Relaxed structures: Co7Ni5

In Co7Ni5, every Co atom was replaced by Al, Fe, Rh or Ir. Each began in the structure of Co7Ni5, and the atoms and the lattice relaxed within its symmetry.

Ir7Ni5 (Pmm2), held on the lattice of Co7Ni5, relaxed in PBEsol:
{"group": "Pmm2", "cell": {"a": 2.445, "b": 7.357, "c": 6.938}, "sites": [["Ir", "1a", 0, 0, 0.5089], ["Ir", "1a", 0, 0, 0.9738], ["Ir", "1d", 0.5, 0.5, 0.7664], ["Ir", "2g", 0, 0.3359, 0.4981], ["Ir", "2h", 0.5, 0.171, 0.2378], ["Ni", "1d", 0.5, 0.5, 0.2373], ["Ni", "2g", 0, 0.3353, 0], ["Ni", "2h", 0.5, 0.1753, 0.7488]]}
